Nb8AgPd3 (C2/m)

Nb8AgPd3 was modelled from Nb2Pd (Fmmm) by replacing 25% of the Pd by Ag in an ordered pattern.

Structure relaxed by r2SCAN in a DFT program. Relaxed separately: PBEsol and the machine-learned potential MACE-MPA-0.

Computing times, on virtual CPUs of a shared AMD EPYC server
Method | k-points | One run
r2SCAN | 6×6×5 | 1.9 min on 1 CPU
PBEsol | 6×6×5 | 60 s on 1 CPU
r2SCAN+SOC | 6×6×5 | 84 s on 4 CPUs
MACE-MPA-0 | n/a | under 1 s on 1 CPU
One run is the wall time to compute the 12-atom cell from scratch, at fixed geometry with those k-points, plus any analysis of its bands, orbitals and charges, which differs between methods.

The density of states is a broadened average over interpolated bands, and can be 20% or more from the value at the Fermi level itself.

The crystal is monoclinic, C2/m (No. 12), with a = 8.648 Å, b = 7.097 Å, c = 6.973 Å, β = 108.0°. Its sites are Nb 8j (0.083, 0.254, 0.331), 4i (0.332, 0, 0.326), 4i (0.168, 0, 0.673); Ag 2a (0, 0, 0); Pd 4e (1/4, 1/4, 0), 2b (0, 1/2, 0).

Property | r2SCAN | PBEsol | MACE-MPA-0
Formation energy (eV/atom) | −0.166 | −0.174 | −0.158
Volume per atom (Å³) | 16.96 | 16.54 | 17.19
Bulk modulus (GPa) | n/a | 194 | 164
Density of states within 0.4 eV of E_F (states/eV per atom) | 0.69 | 0.71 | n/a
Shear modulus (GPa) | n/a | 72 | 57
Debye temperature from elasticity (K) | n/a | 357 | 318

It has no band gap in r2SCAN, and the states at the Fermi level are mainly Nb d.

At 0 K, r2SCAN finds no imaginary vibration at the zone centre.